Ag4Ge (P4/nbm)

Ag4Ge was derived from Au4Ge (P4/nbm) by replacing Au by Ag.

Structure relaxed by r2SCAN in the program VASP. Relaxed separately: PBEsol (VASP) and PBEsol+SOC (our DFT code).

Computing times, on virtual CPUs of a shared AMD EPYC server
Method | k-points | One run
r2SCAN (VASP) | 6×6×6 | not given
PBEsol (VASP) | 6×6×6 | not given
PBEsol+SOC (our DFT code) | 6×6×6 | 45 s on 2 CPUs
rMS-RPBEl (VASP) | 6×6×6 | not given
r2SCAN+SOC (our DFT code) | 6×6×6 | 65 s on 2 CPUs
HSE06 (our DFT code) | 6×6×6 | 51 s on 8 CPUs
HSEsol (our DFT code) | 6×6×6 | 46 s on 8 CPUs
One run is the wall time to compute the 10-atom cell from scratch, at fixed geometry with those k-points, plus any analysis of its bands, orbitals and charges, which differs between methods.

The cell's proportions changed by 52% as it relaxed. A machine-learned potential finds that this structure, once disturbed, distorts and gains at least 71 meV per atom. Optical values are for the mean permittivity over polarisations, from direct transitions, broadened by 0.1 eV or more, and lack excitons, local fields and phonons. They have a k-mesh of their own (10×10×10), which can leave them a few per cent off. Free electrons have Gaussian fillings of 0.2 eV here, and an assumed damping of 0.1 eV. In tests on known metals, the reflectance of orange or red light was typically 5 points off, but up to 30 in coloured ones such as copper and gold. In tests on known crystals, the index and extinction at 193 nm were typically 0.1 off, and at times 0.6.

The crystal is tetragonal (P4/nbm). Its primitive cell in fractional coordinates:
a, b, c = 6.387, 6.387, 4.459 Å; α, β, γ = 90°, 90°, 90°
Ge 0 0 0
Ge 0.5 0.5 0
Ag 0.8454 0.6546 0.2603
Ag 0.6546 0.8454 0.7397
Ag 0.3454 0.8454 0.2603
Ag 0.1546 0.6546 0.7397
Ag 0.1546 0.3454 0.2603
Ag 0.3454 0.1546 0.7397
Ag 0.6546 0.1546 0.2603
Ag 0.8454 0.3454 0.7397

Formation energy (eV/atom): r2SCAN gives 0.176, PBEsol gives 0.130, PBEsol+SOC gives 0.128
Volume per atom (Å³): r2SCAN gives 18.19, PBEsol gives 17.54, PBEsol+SOC gives 17.53
Reflectance at 589 nm (%): r2SCAN gives 67.0, PBEsol gives 66.0
Refractive index at 589 nm: r2SCAN gives 2.44, PBEsol gives 2.71
Extinction coefficient at 193 nm: r2SCAN gives 1.49, PBEsol gives 1.54

It has no band gap in r2SCAN. It has none in HSE06 or HSEsol either.

A sample of this composition has been made, with a cell that fits P63/mmc (Klement, 1962).

At 0 K, the machine-learned potential PET-OMAD-S finds it unstable, with imaginary vibration at the zone centre (down to 59i cm⁻¹). In r2SCAN it is unstable against its elements.